Relaxed structures: CuBiO3

The outermost plane of Bi on both faces of a (100) film of CuBiO3 was replaced by P, As or Sb. The film has 30 atoms in its cell. They relaxed, at the in-plane lattice that an earlier step gave it.

A (100) film of CuBiO3, about 10 Å thick (on the ordered crystal's own axes), relaxed in PBEsol:
30
Lattice="7.0018 0 0 0 5.2899 0 0 0 21.6088" pbc="T T F"
O 3.834 4.186 6.798
O 6.668 4.186 6.798
Bi 1.75 5.22 6.963
O 5.251 1.872 7.313
Cu 3.55 2.554 7.559
Cu 6.953 2.554 7.559
O 1.75 3.175 7.748
Bi 5.251 5.145 8.206
O 0.379 0.983 8.456
O 3.122 0.983 8.456
O 3.84 3.751 9.807
O 6.663 3.751 9.807
Bi 1.75 2.546 10.17
O 5.251 0.644 10.437
Cu 0 0 10.804
Cu 3.501 0 10.804
O 1.75 4.646 11.172
Bi 5.251 2.744 11.439
O 0.339 1.539 11.802
O 3.162 1.539 11.802
O 3.88 4.306 13.153
O 6.623 4.306 13.153
Bi 1.75 0.145 13.402
O 5.251 2.115 13.861
Cu 0.049 2.736 14.05
Cu 3.452 2.736 14.05
O 1.75 3.418 14.295
Bi 5.251 0.07 14.646
O 0.333 1.104 14.811
O 3.167 1.104 14.811

A (100) film of CuBiO3, about 10 Å thick (on the ordered crystal's own axes), relaxed in r2SCAN:
30
Lattice="7.0018 0 0 0 5.2899 0 0 0 21.6088" pbc="T T F"
O 3.777 4.267 6.58
O 6.726 4.267 6.58
Bi 1.75 0.036 6.742
O 5.251 2.026 7.142
Cu 3.528 2.681 7.392
Cu 6.974 2.681 7.392
O 1.75 3.317 7.67
Bi 5.251 5.257 8.045
O 0.375 1.088 8.22
O 3.126 1.088 8.22
O 3.79 3.74 9.869
O 6.712 3.74 9.869
Bi 1.75 2.588 10.122
O 5.251 0.633 10.473
Cu 0 0 10.804
Cu 3.501 0 10.804
O 1.75 4.657 11.136
Bi 5.251 2.702 11.486
O 0.289 1.55 11.739
O 3.212 1.55 11.739
O 3.876 4.202 13.389
O 6.627 4.202 13.389
Bi 1.75 0.033 13.563
O 5.251 1.973 13.939
Cu 0.027 2.609 14.216
Cu 3.473 2.609 14.216
O 1.75 3.264 14.467
Bi 5.251 5.254 14.867
O 0.276 1.023 15.029
O 3.225 1.023 15.029

A (100) film of CuBiO3, about 10 Å thick (on the ordered crystal's own axes), with P for the outermost Bi, spin-polarized, relaxed in PBEsol:
30
Lattice="7.0018 0 0 0 5.2899 0 0 0 21.0139" pbc="T T F"
O 0.542 5.288 6.338
O 2.959 5.288 6.338
P 1.75 0.73 7.2
O 5.251 3.534 7.227
Bi 5.251 1.371 7.406
O 0.603 1.824 7.784
O 2.898 1.824 7.784
Cu 3.523 4.158 7.78
Cu 6.98 4.158 7.78
O 1.75 4.836 8.373
O 3.79 3.716 9.596
O 6.713 3.716 9.596
O 5.251 0.901 9.652
Bi 1.75 2.592 9.935
Cu 0 0 10.507
Cu 3.501 0 10.507
Bi 5.251 2.698 11.079
O 0.289 1.574 11.417
O 3.212 1.574 11.417
O 1.75 4.389 11.362
O 5.251 0.454 12.641
Cu 0.022 1.132 13.234
Cu 3.479 1.132 13.234
O 4.104 3.466 13.23
O 6.399 3.466 13.23
Bi 1.75 3.919 13.608
O 1.75 1.755 13.786
P 5.251 4.56 13.814
O 4.043 0.002 14.676
O 6.459 0.002 14.676

A (100) film of CuBiO3, about 10 Å thick (on the ordered crystal's own axes), with As for the outermost Bi, relaxed in PBEsol:
30
Lattice="7.0018 0 0 0 5.2899 0 0 0 21.0139" pbc="T T F"
O 0.376 5.171 6.237
O 3.125 5.171 6.237
As 1.75 0.698 7.066
O 5.251 3.406 7.204
Bi 5.251 1.238 7.402
Cu 3.532 4.023 7.727
Cu 6.97 4.023 7.727
O 0.52 1.848 7.789
O 2.981 1.848 7.789
O 1.75 4.637 8.286
O 3.8 3.72 9.598
O 6.703 3.72 9.598
O 5.251 0.821 9.739
Bi 1.75 2.608 9.935
Cu 0 0 10.507
Cu 3.501 0 10.507
Bi 5.251 2.681 11.079
O 1.75 4.468 11.275
O 0.299 1.57 11.416
O 3.202 1.57 11.416
O 5.251 0.653 12.727
O 4.021 3.442 13.225
O 6.482 3.442 13.225
Cu 0.032 1.267 13.287
Cu 3.469 1.267 13.287
Bi 1.75 4.052 13.612
O 1.75 1.884 13.81
As 5.251 4.592 13.948
O 3.877 0.119 14.777
O 6.625 0.119 14.777

A (100) film of CuBiO3, about 10 Å thick (on the ordered crystal's own axes), with As for the outermost Bi, relaxed in r2SCAN:
30
Lattice="7.0018 0 0 0 5.2899 0 0 0 21.0139" pbc="T T F"
O 0.407 5.152 6.245
O 3.094 5.152 6.245
As 1.75 0.747 7.041
O 5.251 3.508 7.246
Bi 5.251 1.345 7.334
O 0.52 1.908 7.679
O 2.981 1.908 7.679
Cu 3.513 4.091 7.759
Cu 6.99 4.091 7.759
O 1.75 4.769 8.343
O 5.251 0.911 9.641
O 3.796 3.72 9.597
O 6.707 3.72 9.597
Bi 1.75 2.612 9.983
Cu 0 0 10.507
Cu 3.501 0 10.507
Bi 5.251 2.678 11.03
O 0.295 1.57 11.417
O 3.206 1.57 11.417
O 1.75 4.379 11.373
O 5.251 0.521 12.671
Cu 0.012 1.199 13.255
Cu 3.489 1.199 13.255
O 4.02 3.382 13.335
O 6.482 3.382 13.335
Bi 1.75 3.945 13.68
O 1.75 1.782 13.768
As 5.251 4.543 13.973
O 3.908 0.138 14.769
O 6.595 0.138 14.769

A (100) film of CuBiO3, about 10 Å thick (on the ordered crystal's own axes), with Sb for the outermost Bi, relaxed in PBEsol:
30
Lattice="7.0018 0 0 0 5.2899 0 0 0 21.0139" pbc="T T F"
O 0.064 4.406 6.178
O 3.437 4.406 6.178
O 5.251 2.122 6.884
Sb 1.75 5.177 6.95
Cu 0.002 2.749 7.131
Cu 3.499 2.749 7.131
O 1.75 3.299 7.637
Bi 5.251 0.064 7.665
O 0.421 1.05 7.955
O 3.08 1.05 7.955
O 3.735 3.754 9.517
O 6.768 3.754 9.517
O 5.251 0.649 10.016
Bi 1.75 2.57 9.971
Cu 0 0 10.507
Cu 3.501 0 10.507
Bi 5.251 2.72 11.043
O 1.75 4.641 10.998
O 0.234 1.536 11.497
O 3.267 1.536 11.497
O 3.922 4.24 13.059
O 6.581 4.24 13.059
Bi 1.75 5.226 13.349
O 5.251 1.991 13.377
Cu 3.503 2.541 13.883
Cu 7 2.541 13.883
Sb 5.251 0.113 14.063
O 1.75 3.167 14.129
O 3.565 0.884 14.836
O 6.938 0.884 14.836

A (100) film of CuBiO3, about 10 Å thick (on the ordered crystal's own axes), with Sb for the outermost Bi, relaxed in r2SCAN:
30
Lattice="7.0018 0 0 0 5.2899 0 0 0 21.0139" pbc="T T F"
O 0.102 4.4 6.113
O 3.399 4.4 6.113
O 5.251 2.13 6.858
Sb 1.75 5.146 6.921
Cu 0.019 2.732 7.083
Cu 3.482 2.732 7.083
Bi 5.251 0.082 7.623
O 1.75 3.299 7.633
O 0.427 1.021 7.889
O 3.074 1.021 7.889
O 3.724 3.754 9.517
O 6.779 3.754 9.517
O 5.251 0.657 9.984
Bi 1.75 2.589 9.981
Cu 0 0 10.507
Cu 3.501 0 10.507
Bi 5.251 2.701 11.033
O 1.75 4.633 11.03
O 0.223 1.535 11.496
O 3.278 1.535 11.496
O 3.928 4.269 13.125
O 6.575 4.269 13.125
O 5.251 1.99 13.381
Bi 1.75 5.208 13.391
Cu 3.52 2.558 13.931
Cu 6.983 2.558 13.931
Sb 5.251 0.144 14.093
O 1.75 3.16 14.156
O 3.602 0.89 14.901
O 6.9 0.89 14.901
